Trigonal BaLaP2O8 from first principles

This crystal was derived from BaScP2O8 (P-3m1) by replacing Sc by La.

Method
PBEsol: plane-wave DFT (our DFT code), gave the structure
HSE06: hybrid DFT (our DFT code), at the PBEsol geometry
MACE-MPA-0: machine-learned potential, relaxed for itself
GAM: plane-wave DFT (VASP), relaxed for itself

Computing times, on virtual CPUs of a shared AMD EPYC server
Method | k-points | One run
PBEsol (our DFT code) | 7×7×5 | 11 s on 1 CPU
GAM (VASP) | 7×7×5 | not given
r2SCAN (VASP) | 7×7×5 | not given
HSE06 (our DFT code) | 7×7×5 | 4 min on 6 CPUs
MACE-MPA-0 | n/a | under 1 s on 1 CPU
One run is the wall time to compute the 12-atom cell from scratch, at fixed geometry with those k-points, plus any analysis of its bands, orbitals and charges, which differs between methods.

A machine-learned potential finds that this structure, once disturbed, distorts and gains at least 6 meV per atom. The formation energy's elemental references include orthorhombic P. HSE06 tends to make a metal's bands too wide and its moments too large, so a GGA is often nearer to measurement. GAM is a nonseparable gradient functional of the Minnesota family, made for molecules, including those with transition metals. The density of states is a broadened average over interpolated bands, and can be 20% or more from the value at the Fermi level itself.

Structure
The crystal is trigonal (P-3m1). Its primitive cell in extended XYZ format, in Å:
12
Lattice="5.452 0 0 -2.726 4.7216 0 0 0 7.8749" pbc="T T T"
O 0 3.148 0.219
O 2.726 1.574 7.656
O -1.259 3.875 2.283
O 3.985 0.847 5.592
O 0 1.694 2.283
O 2.726 3.028 5.592
O 1.259 3.875 2.283
O 1.467 0.847 5.592
P 0 3.148 1.755
P 2.726 1.574 6.12
La 0 0 3.937
Ba 0 0 0

Properties
Formation energy (eV/atom): PBEsol gives −2.706, MACE-MPA-0 gives −2.853, GAM gives −2.496
Volume per atom (Å³): PBEsol gives 16.89, MACE-MPA-0 gives 17.83, GAM gives 17.65
Density of states within 0.4 eV of E_F (states/eV per atom): PBEsol gives 0.78, HSE06 gives 0.69, GAM gives 0.86
Highest phonon at Γ (cm⁻¹): PBEsol gives 990, MACE-MPA-0 gives 935

It has no band gap in PBEsol, and the states at the Fermi level are mainly O p. It has none in HSE06 either.

Stability
At 0 K, PBEsol finds it unstable, with imaginary vibration at the zone centre (down to 43i cm⁻¹).